Crystal record: CuInAg (P21/m)

CuInAg was built from CuInSn (P21/m) by replacing Sn by Ag.

The DFT code relaxed the cell in PBEsol, with the DFT code's soft PAW datasets, plane waves to 420 eV, Gaussian smearing of 0.1 eV. A copy was also relaxed with r2SCAN+SOC.

Computing times, on virtual CPUs of a shared AMD EPYC server
Method | k-points | One run
PBEsol | 8×10×7 | 76 s on 1 CPU
r2SCAN+SOC | 8×10×7 | 1.8 min on 8 CPUs
HSE06 | 7×8×6 | 60 s on 6 CPUs
HSEsol | 7×8×6 | 66 s on 6 CPUs
One run is the wall time to compute the 6-atom cell from scratch, at fixed geometry with those k-points, plus any analysis of its bands, orbitals and charges, which differs between methods.

An atom moved by 1.0 Å as the cell relaxed, so its bonds may not be those that it was built with. The cell's proportions changed by 34% as it relaxed. The relaxed crystal lies within 0.1 Å of the higher symmetry Cmcm. In a test of crystals so near a higher symmetry, about one in twenty had stopped over 1 meV per atom short of its minimum. PBEsol: This metal's shear constants change too much with the k-mesh or smearing to give. The plasma energy is the unscreened one, from the bands' slopes on the Fermi surface, which was sampled on a fine grid of its own, and not on the k-mesh. It is not the plasmon's energy, which is shifted by transitions between bands. Among metals that have been measured, Drude fits to optical data mostly come within 10% of such values for simple and noble metals. They are up to about 40% lower for transition metals and their compounds, and lower still for strongly correlated ones. The mean over directions is a root mean square. The product ρλ of resistivity and mean free path follows from the Fermi surface alone, which was sampled on a fine grid of its own, and not on the k-mesh. It assumes one mean free path λ for all electrons, and gives neither ρ nor λ by itself. The smaller it is, the less resistivity a thin film's or wire's surfaces add. As a guide to real films it is rough: among metals that have been measured, fits to resistivity against thickness match it for some, and are larger for most, at times tenfold. The mean over directions is a harmonic one.

Method | Formation energy (eV/atom) | Volume per atom (Å³) | Drude plasma energy (mean over directions), in eV | Resistivity times mean free path, ρλ (mean over directions), in 10⁻¹⁶ Ω m²
PBEsol | 0.018 | 16.46 | 7.97 | 9.8
r2SCAN+SOC | 0.029 | 16.87 | n/a | n/a

It has no band gap in PBEsol. It has none in HSE06 or HSEsol either.

At 0 K, the machine-learned potential MACE-MPA-0 finds no imaginary vibration in a supercell of 48 atoms.

data_CuInAg
_symmetry_space_group_name_H-M 'P21/m'
_symmetry_Int_Tables_number 11
_cell_length_a 4.154
_cell_length_b 4.184
_cell_length_c 6.044
_cell_angle_alpha 90
_cell_angle_beta 109.87
_cell_angle_gamma 90
loop_
_atom_site_label
_atom_site_fract_x
_atom_site_fract_y
_atom_site_fract_z
Cu1 0.252 0.75 0.0022
In1 0.1024 0.25 0.7036
Ag1 0.4072 0.25 0.3165